Relaxed structures: BaLaPd2Sb2

In BaLaPd2Sb2, every Pd atom was replaced by Cu, Zn or Ag. Each began in the structure of BaLaPd2Sb2, and the atoms and the lattice relaxed within its symmetry.

BaLaPd2Sb2 (P-3m1), relaxed in WC (SIESTA):
{"group": "P-3m1", "cell": {"a": 4.605, "c": 8.87}, "sites": [["Ba", "1a", 0, 0, 0], ["La", "1b", 0, 0, 0.5], ["Pd", "2d", "1/3", "2/3", 0.2798], ["Sb", "2d", "1/3", "2/3", 0.7339]]}

BaLaCu2Sb2 (P-3m1), relaxed in PBEsol (our DFT code):
{"group": "P-3m1", "cell": {"a": 4.438, "c": 9.114}, "sites": [["Ba", "1a", 0, 0, 0], ["Cu", "2d", "1/3", "2/3", 0.2903], ["La", "1b", 0, 0, 0.5], ["Sb", "2d", "1/3", "2/3", 0.7359]]}

BaLaCu2Sb2 (P-3m1), relaxed in WC (SIESTA):
{"group": "P-3m1", "cell": {"a": 4.481, "c": 9.01}, "sites": [["Ba", "1a", 0, 0, 0], ["Cu", "2d", "1/3", "2/3", 0.2933], ["La", "1b", 0, 0, 0.5], ["Sb", "2d", "1/3", "2/3", 0.7378]]}

BaLaZn2Sb2 (P-3m1), relaxed in PBEsol (our DFT code):
{"group": "P-3m1", "cell": {"a": 4.442, "c": 9.598}, "sites": [["Ba", "1a", 0, 0, 0], ["La", "1b", 0, 0, 0.5], ["Sb", "2d", "1/3", "2/3", 0.7539], ["Zn", "2d", "1/3", "2/3", 0.3176]]}

BaLaZn2Sb2 (P-3m1), relaxed in WC (SIESTA):
{"group": "P-3m1", "cell": {"a": 4.485, "c": 9.497}, "sites": [["Ba", "1a", 0, 0, 0], ["La", "1b", 0, 0, 0.5], ["Sb", "2d", "1/3", "2/3", 0.7574], ["Zn", "2d", "1/3", "2/3", 0.3244]]}

BaLaAg2Sb2 (P-3m1), relaxed in PBEsol (our DFT code):
{"group": "P-3m1", "cell": {"a": 4.726, "c": 8.728}, "sites": [["Ag", "2d", "1/3", "2/3", 0.2919], ["Ba", "1a", 0, 0, 0], ["La", "1b", 0, 0, 0.5], ["Sb", "2d", "1/3", "2/3", 0.7368]]}

BaLaAg2Sb2 (P-3m1), relaxed in WC (SIESTA):
{"group": "P-3m1", "cell": {"a": 4.771, "c": 8.65}, "sites": [["Ag", "2d", "1/3", "2/3", 0.2935], ["Ba", "1a", 0, 0, 0], ["La", "1b", 0, 0, 0.5], ["Sb", "2d", "1/3", "2/3", 0.7391]]}

BaLaAg2Sb2 (P-3m1), held on the lattice of BaLaPd2Sb2, relaxed in r2SCAN (our DFT code):
{"group": "P-3m1", "cell": {"a": 4.606, "c": 9.117}, "sites": [["Ag", "2d", "1/3", "2/3", 0.2898], ["Ba", "1a", 0, 0, 0], ["La", "1b", 0, 0, 0.5], ["Sb", "2d", "1/3", "2/3", 0.7418]]}

BaLaAg2Sb2 (P-3m1), held on the lattice of BaLaPd2Sb2, relaxed in PBEsol (our DFT code):
{"group": "P-3m1", "cell": {"a": 4.561, "c": 8.944}, "sites": [["Ag", "2d", "1/3", "2/3", 0.2897], ["Ba", "1a", 0, 0, 0], ["La", "1b", 0, 0, 0.5], ["Sb", "2d", "1/3", "2/3", 0.7414]]}

BaLaAg2Sb2 (P-3m1), held on the lattice of BaLaPd2Sb2, relaxed in WC (SIESTA):
{"group": "P-3m1", "cell": {"a": 4.605, "c": 8.871}, "sites": [["Ag", "2d", "1/3", "2/3", 0.2925], ["Ba", "1a", 0, 0, 0], ["La", "1b", 0, 0, 0.5], ["Sb", "2d", "1/3", "2/3", 0.7445]]}
